GaAl2B2P2N3 (Cm)

This crystal was modelled from GaAl2B2N5 (Imm2; itself made from AlN by substitution) by replacing 40% of the N by P in an ordered pattern.

Method
VASP relaxed the cell in r2SCAN, with PBE PAW potentials (B, N, Al, P, Ga_d), a 520 eV cutoff, Gaussian smearing of 0.1 eV. A copy was also relaxed with PBEsol (VASP) and the machine-learned potential PET-MAD-S 1.6.

Computing times, on virtual CPUs of a shared Intel Xeon server
Method | k-points | One run
r2SCAN (VASP) | 10×10×10 | 3.6 min on 8 CPUs
PBEsol (VASP) | 10×10×10 | 5.3 min on 2 CPUs
TM (VASP) | 10×10×10 | 8.3 min on 4 CPUs
PET-MAD-S 1.6 | n/a | under 1 s on 1 CPU
One run is the wall time to compute the 10-atom cell from scratch, at fixed geometry with those k-points, plus any analysis of its bands, orbitals and charges, which differs between methods.

A machine-learned potential finds that this structure, once disturbed, distorts and gains at least 97 meV per atom. The formation energy's elemental references include orthorhombic P. The density of states is a broadened average over interpolated bands, and can be 20% or more from the value at the Fermi level itself.

Properties
Property | r2SCAN | PBEsol | PET-MAD-S 1.6
Formation energy (eV/atom) | −0.513 | −0.475 | −0.494
Volume per atom (Å³) | 11.51 | 11.35 | 11.43
Density of states within 0.4 eV of E_F (states/eV per atom) | 0.04 | 0.10 | n/a

It has no band gap in r2SCAN.

Stability
At 0 K, PET-MAD-S 1.6 finds it unstable, with imaginary vibration at the zone centre (down to 258i cm⁻¹).

Structure
The crystal is monoclinic (Cm). Its primitive cell in extended XYZ format, in Å:
10
Lattice="-3.1814 0 0 0 0.0785 -4.5923 1.5907 -7.8419 -2.1646" pbc="T T T"
B 0 -1.162 -4.604
B -1.591 -6.359 -1.996
P 0 -2.816 -3.533
P 0 -6.295 -3.127
N -1.591 -1.487 -0.947
N -1.591 -7.753 -5.856
N -1.591 -4.883 -5.744
Al -1.591 -3.135 -1.921
Al 0 -4.747 -4.744
Ga -1.591 -0.159 -2.461